Relaxed structures: SrCrNiP2

In SrCrNiP2, a fraction x of the Sr atoms was replaced by Ca. Every composition used one cell of 15 atoms with 3 of these sites, and the atoms and the lattice relaxed.

SrCrNiP2 (F222), relaxed in r2SCAN (VASP):
{"group": "F222", "cell": {"a": 5.394, "b": 5.395, "c": 11.858}, "sites": [["Cr", "4c", 0.25, 0.25, 0.25], ["Ni", "4d", 0.25, 0.25, 0.75], ["P", "8g", 0, 0, 0.3498], ["Sr", "4a", 0, 0, 0]]}

SrCrNiP2 (F222), relaxed in PBEsol (VASP):
{"group": "F222", "cell": {"a": 5.366, "b": 5.367, "c": 11.59}, "sites": [["Cr", "4c", 0.25, 0.25, 0.25], ["Ni", "4d", 0.25, 0.25, 0.75], ["P", "8g", 0, 0, 0.3525], ["Sr", "4a", 0, 0, 0]]}

Sr2CaCr3Ni3P6 (F222), relaxed in PBEsol (VASP):
{"group": "F222", "cell": {"a": 5.362, "b": 11.306, "c": 16.084}, "sites": [["Ca", "4a", 0, 0, 0], ["Cr", "4d", 0.25, 0.25, 0.75], ["Cr", "8h", 0.25, 0.25, 0.0824], ["Ni", "4c", 0.25, 0.25, 0.25], ["Ni", "8h", 0.25, 0.25, 0.5826], ["P", "8f", 0, 0.1436, 0.5], ["P", "16k", 0.0003, 0.1458, 0.8342], ["Sr", "8g", 0, 0, 0.334]]}

SrCa2Cr3Ni3P6 (F222), relaxed in PBEsol (VASP):
{"group": "F222", "cell": {"a": 5.37, "b": 10.857, "c": 16.111}, "sites": [["Ca", "8g", 0, 0, 0.1674], ["Cr", "4c", 0.25, 0.25, 0.25], ["Cr", "8h", 0.25, 0.25, 0.5845], ["Ni", "4d", 0.25, 0.25, 0.75], ["Ni", "8h", 0.25, 0.25, 0.0844], ["P", "8f", 0, 0.1434, 0], ["P", "16k", 0.0005, 0.1402, 0.6677], ["Sr", "4b", 0, 0, 0.5]]}

CaCrNiP2 (F222), relaxed in r2SCAN (VASP):
{"group": "F222", "cell": {"a": 5.382, "b": 5.384, "c": 10.829}, "sites": [["Ca", "4a", 0, 0, 0], ["Cr", "4c", 0.25, 0.25, 0.25], ["Ni", "4d", 0.25, 0.25, 0.75], ["P", "8g", 0, 0, 0.3587]]}

CaCrNiP2 (F222), relaxed in PBEsol (VASP):
{"group": "F222", "cell": {"a": 5.392, "b": 5.393, "c": 10.153}, "sites": [["Ca", "4a", 0, 0, 0], ["Cr", "4c", 0.25, 0.25, 0.25], ["Ni", "4d", 0.25, 0.25, 0.75], ["P", "8g", 0, 0, 0.366]]}
